Relaxed structures: C3Te2

Hydrostatic pressure was applied to C3Te2. The atoms and the lattice relaxed at each pressure.

C3Te2 (Cmce), relaxed in rev-vdW-DF2 (Quantum ESPRESSO):
{"group": "Cmce", "cell": {"a": 6.422, "b": 5.86, "c": 13.053}, "sites": [["C", "4a", 0, 0, 0], ["C", "8f", 0, 0.1641, 0.0651], ["Te", "8f", 0, 0.0895, 0.6664]]}

C3Te2 (Cmce), relaxed in optPBE-vdW (VASP):
{"group": "Cmce", "cell": {"a": 6.754, "b": 6.039, "c": 13.601}, "sites": [["C", "4a", 0, 0, 0], ["C", "8f", 0, 0.1565, 0.0639], ["Te", "8f", 0, 0.1093, 0.6612]]}

C3Te2 (Cmce), at 2 GPa, relaxed in r2SCAN+D3(BJ) (VASP) (doubtful):
{"group": "Cmce", "cell": {"a": 6.031, "b": 5.754, "c": 12.391}, "sites": [["C", "4a", 0, 0, 0], ["C", "8f", 0, 0.1721, 0.0649], ["Te", "8f", 0, 0.0765, 0.6666]]}

C3Te2 (Cmce), at 2 GPa, relaxed in rev-vdW-DF2 (Quantum ESPRESSO):
{"group": "Cmce", "cell": {"a": 5.931, "b": 5.698, "c": 12.02}, "sites": [["C", "4a", 0, 0, 0], ["C", "8f", 0, 0.1794, 0.0647], ["Te", "8f", 0, 0.0561, 0.6709]]}

C3Te2 (Cmce), at 2 GPa, relaxed in optPBE-vdW (VASP):
{"group": "Cmce", "cell": {"a": 6.176, "b": 5.793, "c": 12.652}, "sites": [["C", "4a", 0, 0, 0], ["C", "8f", 0, 0.1707, 0.0647], ["Te", "8f", 0, 0.0772, 0.6661]]}

C3Te2 (started in Cmce), at 4 GPa, relaxed in r2SCAN+D3(BJ) (VASP):
{"group": "Fmmm", "cell": {"a": 5.313, "b": 6.45, "c": 9.965}, "sites": [["C", "4a", 0, 0, 0], ["C", "8g", 0.2448, 0, 0], ["Te", "8i", 0, 0, 0.3333]]}

C3Te2 (started in Cmce), at 4 GPa, relaxed in rev-vdW-DF2 (Quantum ESPRESSO):
{"group": "Fmmm", "cell": {"a": 5.384, "b": 6.264, "c": 10.045}, "sites": [["C", "4a", 0, 0, 0], ["C", "8g", 0.2428, 0, 0], ["Te", "8i", 0, 0, 0.3311]]}

C3Te2 (started in Cmce), at 4 GPa, relaxed in optPBE-vdW (VASP):
{"group": "Fmmm", "cell": {"a": 5.37, "b": 6.516, "c": 10.194}, "sites": [["C", "4a", 0, 0, 0], ["C", "8g", 0.2434, 0, 0], ["Te", "8i", 0, 0, 0.3342]]}

C3Te2 (started in Cmce), at 8 GPa, relaxed in r2SCAN+D3(BJ) (VASP):
{"group": "Fmmm", "cell": {"a": 5.313, "b": 6.118, "c": 9.694}, "sites": [["C", "4a", 0, 0, 0], ["C", "8g", 0.2446, 0, 0], ["Te", "8i", 0, 0, 0.3295]]}

C3Te2 (started in Cmce), at 8 GPa, relaxed in rev-vdW-DF2 (Quantum ESPRESSO):
{"group": "Fmmm", "cell": {"a": 5.4, "b": 5.988, "c": 9.698}, "sites": [["C", "4a", 0, 0, 0], ["C", "8g", 0.2423, 0, 0], ["Te", "8i", 0, 0, 0.3259]]}

C3Te2 (started in Cmce), at 8 GPa, relaxed in optPBE-vdW (VASP):
{"group": "Fmmm", "cell": {"a": 5.372, "b": 6.122, "c": 9.909}, "sites": [["C", "4a", 0, 0, 0], ["C", "8g", 0.2433, 0, 0], ["Te", "8i", 0, 0, 0.3301]]}
